LaCu3Ni2 (Cmmm)

LaCu3Ni2 was built from LaNi5 (P6/mmm) by replacing 60% of the Ni by Cu in an ordered pattern.

Method
Structure relaxed by PBEsol in the program GPAW. Relaxed separately: the machine-learned potential PET-OMat-S and optB86b-vdW (VASP).

Computing times, on virtual CPUs of a shared server
Method | k-points | One run
PBEsol (GPAW) | 9×9×9 | 2.1 min on 6 CPUs
optB86b-vdW (VASP) | 9×9×9 | not given
SCAN (VASP) | 9×9×9 | not given
PET-OMat-S | n/a | under 1 s on 1 CPU
One run is the wall time to compute the 6-atom cell from scratch, at fixed geometry with those k-points, plus any analysis of its bands, orbitals and charges, which differs between methods.

The density of states is a broadened average over interpolated bands, and can be 20% or more from the value at the Fermi level itself. The properties listed below are for a state with no moment on Ni.

Properties
Property | Method and value
Formation energy (eV/atom) | PBEsol gives −0.223, PET-OMat-S gives −0.237, optB86b-vdW gives −0.247
Volume per atom (Å³) | PBEsol gives 14.53, PET-OMat-S gives 15.04, optB86b-vdW gives 14.84
Bulk modulus (GPa) | PET-OMat-S gives 116
Density of states within 0.4 eV of E_F (states/eV per atom) | PBEsol gives 0.48, optB86b-vdW gives 0.48
Shear modulus (GPa) | PET-OMat-S gives 47
Debye temperature from elasticity (K) | PET-OMat-S gives 324

It has no band gap in PBEsol.

Stability
At 0 K, local-orbital LDA in the program CP2K finds no imaginary vibration at the zone centre. Its PBEsol energy of mixing from LaNi5 and LaCu5 in the P6/mmm structure is −35 meV/atom.

Structure
The crystal is orthorhombic (Cmmm). Its primitive cell in POSCAR format:
LaCu3Ni2
1.0
5.074 0 0
-2.537 4.3568 0
0 0 3.9439
Ni Cu La
2 3 1
Direct
0 0.5 0.5
0.5 0.5 0.5
0.3291 0.6582 0
0.6709 0.3418 0
0.5 0 0.5
0 0 0